Relaxed structures: Ba2MgF6

In Ba2MgF6, every Mg atom was replaced by Zn or Cd. Each began in the structure of Ba2MgF6, and the atoms and the lattice relaxed within its symmetry.

Ba2MgF6 (P-3m1), relaxed in WC (GPAW):
{"group": "P-3m1", "cell": {"a": 5.739, "c": 4.459}, "sites": [["Ba", "2d", "1/3", "2/3", 0.2703], ["F", "6i", 0.1706, 0.3412, 0.7672], ["Mg", "1a", 0, 0, 0]]}

Ba2MgF6 (P-3m1), relaxed in r2SCAN+D4 (our DFT code):
{"group": "P-3m1", "cell": {"a": 5.735, "c": 4.481}, "sites": [["Ba", "2d", "1/3", "2/3", 0.2717], ["F", "6i", 0.1696, 0.3392, 0.768], ["Mg", "1a", 0, 0, 0]]}

Ba2MgF6 (P-3m1), relaxed in mBEEF (VASP):
{"group": "P-3m1", "cell": {"a": 5.803, "c": 4.535}, "sites": [["Ba", "2d", "1/3", "2/3", 0.2719], ["F", "6i", 0.1686, 0.3373, 0.7704], ["Mg", "1a", 0, 0, 0]]}

Ba2ZnF6 (P-3m1), relaxed in PBEsol (our DFT code):
{"group": "P-3m1", "cell": {"a": 5.766, "c": 4.453}, "sites": [["Ba", "2d", "1/3", "2/3", 0.2667], ["F", "6i", 0.1737, 0.3475, 0.7646], ["Zn", "1a", 0, 0, 0]]}

Ba2ZnF6 (P-3m1), relaxed in WC (GPAW):
{"group": "P-3m1", "cell": {"a": 5.766, "c": 4.475}, "sites": [["Ba", "2d", "1/3", "2/3", 0.2667], ["F", "6i", 0.1734, 0.3469, 0.7646], ["Zn", "1a", 0, 0, 0]]}

Ba2ZnF6 (P-3m1), relaxed in r2SCAN+D4 (our DFT code):
{"group": "P-3m1", "cell": {"a": 5.774, "c": 4.487}, "sites": [["Ba", "2d", "1/3", "2/3", 0.2682], ["F", "6i", 0.1727, 0.3453, 0.765], ["Zn", "1a", 0, 0, 0]]}

Ba2ZnF6 (P-3m1), relaxed in mBEEF (VASP):
{"group": "P-3m1", "cell": {"a": 5.856, "c": 4.551}, "sites": [["Ba", "2d", "1/3", "2/3", 0.2687], ["F", "6i", 0.1726, 0.3451, 0.7672], ["Zn", "1a", 0, 0, 0]]}

Ba2ZnF6 (P-3m1), relaxed in HSE06 (VASP):
{"group": "P-3m1", "cell": {"a": 5.844, "c": 4.487}, "sites": [["Ba", "2d", "1/3", "2/3", 0.2684], ["F", "6i", 0.1732, 0.3464, 0.7665], ["Zn", "1a", 0, 0, 0]]}

Ba2CdF6 (P-3m1), unstable to distortion according to a learned potential, relaxed in PBEsol (our DFT code):
{"group": "P-3m1", "cell": {"a": 6.152, "c": 4.286}, "sites": [["Ba", "2d", "1/3", "2/3", 0.2634], ["Cd", "1a", 0, 0, 0], ["F", "6i", 0.183, 0.3661, 0.7573]]}

Ba2CdF6 (P-3m1), unstable to distortion according to a learned potential, relaxed in WC (GPAW):
{"group": "P-3m1", "cell": {"a": 6.14, "c": 4.323}, "sites": [["Ba", "2d", "1/3", "2/3", 0.2632], ["Cd", "1a", 0, 0, 0], ["F", "6i", 0.1827, 0.3654, 0.7573]]}

Ba2CdF6 (P-3m1), unstable to distortion according to a learned potential, relaxed in r2SCAN+D4 (our DFT code):
{"group": "P-3m1", "cell": {"a": 6.142, "c": 4.341}, "sites": [["Ba", "2d", "1/3", "2/3", 0.2641], ["Cd", "1a", 0, 0, 0], ["F", "6i", 0.1823, 0.3646, 0.7566]]}

Ba2CdF6 (P-3m1), unstable to distortion according to a learned potential, relaxed in mBEEF (VASP):
{"group": "P-3m1", "cell": {"a": 6.291, "c": 4.336}, "sites": [["Ba", "2d", "1/3", "2/3", 0.2661], ["Cd", "1a", 0, 0, 0], ["F", "6i", 0.1823, 0.3646, 0.7594]]}

Ba2CdF6 (P-3m1), unstable to distortion according to a learned potential, relaxed in HSE06 (VASP):
{"group": "P-3m1", "cell": {"a": 6.254, "c": 4.304}, "sites": [["Ba", "2d", "1/3", "2/3", 0.2655], ["Cd", "1a", 0, 0, 0], ["F", "6i", 0.1826, 0.3651, 0.7594]]}

Ba2CdF6 (P-3m1), held on the lattice of Ba2MgF6, relaxed in r2SCAN (our DFT code):
{"group": "P-3m1", "cell": {"a": 5.747, "c": 4.491}, "sites": [["Ba", "2d", "1/3", "2/3", 0.2633], ["Cd", "1a", 0, 0, 0], ["F", "6i", 0.183, 0.3661, 0.7461]]}

Ba2CdF6 (P-3m1), held on the lattice of Ba2MgF6, relaxed in PBEsol (our DFT code):
{"group": "P-3m1", "cell": {"a": 5.731, "c": 4.442}, "sites": [["Ba", "2d", "1/3", "2/3", 0.2619], ["Cd", "1a", 0, 0, 0], ["F", "6i", 0.1838, 0.3677, 0.7455]]}

Ba2CdF6 (P-3m1), held on the lattice of Ba2MgF6, relaxed in WC (GPAW):
{"group": "P-3m1", "cell": {"a": 5.738, "c": 4.459}, "sites": [["Ba", "2d", "1/3", "2/3", 0.2614], ["Cd", "1a", 0, 0, 0], ["F", "6i", 0.1835, 0.3671, 0.7459]]}

Ba2CdF6 (P-3m1), held on the lattice of Ba2MgF6, relaxed in r2SCAN+D4 (our DFT code):
{"group": "P-3m1", "cell": {"a": 5.735, "c": 4.481}, "sites": [["Ba", "2d", "1/3", "2/3", 0.2628], ["Cd", "1a", 0, 0, 0], ["F", "6i", 0.1831, 0.3662, 0.7455]]}

Ba2CdF6 (P-3m1), held on the lattice of Ba2MgF6, relaxed in mBEEF (VASP):
{"group": "P-3m1", "cell": {"a": 5.803, "c": 4.536}, "sites": [["Ba", "2d", "1/3", "2/3", 0.2668], ["Cd", "1a", 0, 0, 0], ["F", "6i", 0.1831, 0.3662, 0.7476]]}

Ba2CdF6 (P-3m1), held on the lattice of Ba2MgF6, relaxed in HSE06 (VASP):
{"group": "P-3m1", "cell": {"a": 5.774, "c": 4.496}, "sites": [["Ba", "2d", "1/3", "2/3", 0.2656], ["Cd", "1a", 0, 0, 0], ["F", "6i", 0.1835, 0.3669, 0.7469]]}
